Relaxed structures: WMoAl10

In WMoAl10, one Al atom in 30 (site 1 of 5) was replaced by Zn, Cd or Sn. All runs used one cell of 36 atoms, in which the atoms and the lattice relaxed.

WMoAl10 (P312), relaxed in GAM (VASP):
{"group": "P312", "cell": {"a": 4.831, "c": 8.809}, "sites": [["Al", "1a", 0, 0, 0], ["Al", "1b", 0, 0, 0.5], ["Al", "1c", "1/3", "2/3", 0], ["Al", "1f", "2/3", "1/3", 0.5], ["Al", "6l", 0, 0.3346, 0.7499], ["Mo", "1d", "1/3", "2/3", 0.5], ["W", "1e", "2/3", "1/3", 0]]}

Zn substituting for Al (site 1 of 5) in WMoAl10 (P312), 1 in 30, relaxed in r2SCAN (VASP):
{"group": "R32", "cell": {"a": 8.433, "c": 26.443}, "sites": [["Al", "3a", 0, 0, 0], ["Al", "6c", 0, 0, 0.1668], ["Al", "6c", 0, 0, 0.3341], ["Al", "9d", 0, 0.667, 0], ["Al", "9e", 0, 0.3305, 0.5], ["Al", "18f", 0.1093, 0.5528, 0.5831], ["Al", "18f", 0.1095, 0.5549, 0.9166], ["Al", "18f", 0.1108, 0.5558, 0.2491], ["Mo", "9e", 0, 0.6615, 0.5], ["W", "9d", 0, 0.3333, 0], ["Zn", "3b", 0, 0, 0.5]]}

Zn substituting for Al (site 1 of 5) in WMoAl10 (P312), 1 in 30, relaxed in PBEsol (Quantum ESPRESSO):
{"group": "R32", "cell": {"a": 8.445, "c": 26.43}, "sites": [["Al", "3b", 0, 0, 0.5], ["Al", "6c", 0, 0, 0.1659], ["Al", "6c", 0, 0, 0.3332], ["Al", "9d", 0, 0.3302, 0], ["Al", "9e", 0, 0.667, 0.5], ["Al", "18f", 0.1085, 0.5525, 0.083], ["Al", "18f", 0.1088, 0.5547, 0.4166], ["Al", "18f", 0.1102, 0.5556, 0.749], ["Mo", "9d", 0, 0.6616, 0], ["W", "9e", 0, 0.3333, 0.5], ["Zn", "3a", 0, 0, 0]]}

Zn substituting for Al (site 1 of 5) in WMoAl10 (P312), 1 in 30, relaxed in GAM (VASP):
{"group": "R32", "cell": {"a": 8.373, "c": 26.422}, "sites": [["Al", "3b", 0, 0, 0.5], ["Al", "6c", 0, 0, 0.1662], ["Al", "6c", 0, 0, 0.3333], ["Al", "9d", 0, 0.3313, 0], ["Al", "9e", 0, 0.6669, 0.5], ["Al", "18f", 0.1099, 0.2226, 0.4166], ["Al", "18f", 0.1104, 0.8886, 0.0829], ["Al", "18f", 0.1109, 0.5556, 0.4166], ["Mo", "9d", 0, 0.6617, 0], ["W", "9e", 0, 0.3333, 0.5], ["Zn", "3a", 0, 0, 0]]}

Cd substituting for Al (site 1 of 5) in WMoAl10 (P312), 1 in 30, relaxed in r2SCAN (VASP):
{"group": "R32", "cell": {"a": 8.476, "c": 26.519}, "sites": [["Al", "3b", 0, 0, 0.5], ["Al", "6c", 0, 0, 0.166], ["Al", "6c", 0, 0, 0.3334], ["Al", "9d", 0, 0.335, 0], ["Al", "9e", 0, 0.6667, 0.5], ["Al", "18f", 0.1059, 0.5542, 0.7504], ["Al", "18f", 0.1091, 0.5523, 0.0834], ["Al", "18f", 0.1095, 0.5549, 0.4165], ["Cd", "3a", 0, 0, 0], ["Mo", "9d", 0, 0.6563, 0], ["W", "9e", 0, 0.3334, 0.5]]}

Cd substituting for Al (site 1 of 5) in WMoAl10 (P312), 1 in 30, relaxed in PBEsol (Quantum ESPRESSO):
{"group": "R32", "cell": {"a": 8.487, "c": 26.488}, "sites": [["Al", "3b", 0, 0, 0.5], ["Al", "6c", 0, 0, 0.1659], ["Al", "6c", 0, 0, 0.3334], ["Al", "9d", 0, 0.3344, 0], ["Al", "9e", 0, 0.6666, 0.5], ["Al", "18f", 0.1052, 0.5542, 0.7502], ["Al", "18f", 0.1083, 0.5518, 0.0833], ["Al", "18f", 0.1088, 0.5547, 0.4165], ["Cd", "3a", 0, 0, 0], ["Mo", "9d", 0, 0.6564, 0], ["W", "9e", 0, 0.3334, 0.5]]}

Cd substituting for Al (site 1 of 5) in WMoAl10 (P312), 1 in 30, relaxed in GAM (VASP):
{"group": "R32", "cell": {"a": 8.413, "c": 26.515}, "sites": [["Al", "3b", 0, 0, 0.5], ["Al", "6c", 0, 0, 0.1664], ["Al", "6c", 0, 0, 0.3335], ["Al", "9d", 0, 0.3351, 0], ["Al", "9e", 0, 0.6668, 0.5], ["Al", "18f", 0.1074, 0.5553, 0.7508], ["Al", "18f", 0.1094, 0.2227, 0.4168], ["Al", "18f", 0.1107, 0.5553, 0.4165], ["Cd", "3a", 0, 0, 0], ["Mo", "9d", 0, 0.6569, 0], ["W", "9e", 0, 0.3334, 0.5]]}

Sn substituting for Al (site 1 of 5) in WMoAl10 (P312), 1 in 30, relaxed in r2SCAN (VASP):
{"group": "R32", "cell": {"a": 8.482, "c": 26.565}, "sites": [["Al", "3a", 0, 0, 0], ["Al", "6c", 0, 0, 0.1666], ["Al", "6c", 0, 0, 0.3332], ["Al", "9d", 0, 0.6662, 0], ["Al", "9e", 0, 0.3413, 0.5], ["Al", "18f", 0.1014, 0.551, 0.2516], ["Al", "18f", 0.1075, 0.5534, 0.9165], ["Al", "18f", 0.1075, 0.5539, 0.5835], ["Mo", "9e", 0, 0.6654, 0.5], ["Sn", "3b", 0, 0, 0.5], ["W", "9d", 0, 0.3334, 0]]}

Sn substituting for Al (site 1 of 5) in WMoAl10 (P312), 1 in 30, relaxed in PBEsol (Quantum ESPRESSO):
{"group": "R32", "cell": {"a": 8.496, "c": 26.551}, "sites": [["Al", "3b", 0, 0, 0.5], ["Al", "6c", 0, 0, 0.1668], ["Al", "6c", 0, 0, 0.3334], ["Al", "9d", 0, 0.3414, 0], ["Al", "9e", 0, 0.6661, 0.5], ["Al", "18f", 0.1006, 0.5505, 0.7515], ["Al", "18f", 0.1066, 0.5531, 0.4165], ["Al", "18f", 0.1067, 0.5537, 0.0835], ["Mo", "9d", 0, 0.6656, 0], ["Sn", "3a", 0, 0, 0], ["W", "9e", 0, 0.3334, 0.5]]}

Sn substituting for Al (site 1 of 5) in WMoAl10 (P312), 1 in 30, relaxed in GAM (VASP):
{"group": "R32", "cell": {"a": 8.411, "c": 26.552}, "sites": [["Al", "3a", 0, 0, 0], ["Al", "6c", 0, 0, 0.1665], ["Al", "6c", 0, 0, 0.3329], ["Al", "9d", 0, 0.6663, 0], ["Al", "9e", 0, 0.34, 0.5], ["Al", "18f", 0.1041, 0.553, 0.2517], ["Al", "18f", 0.1092, 0.5541, 0.9165], ["Al", "18f", 0.1095, 0.5548, 0.5836], ["Mo", "9e", 0, 0.665, 0.5], ["Sn", "3b", 0, 0, 0.5], ["W", "9d", 0, 0.3335, 0]]}
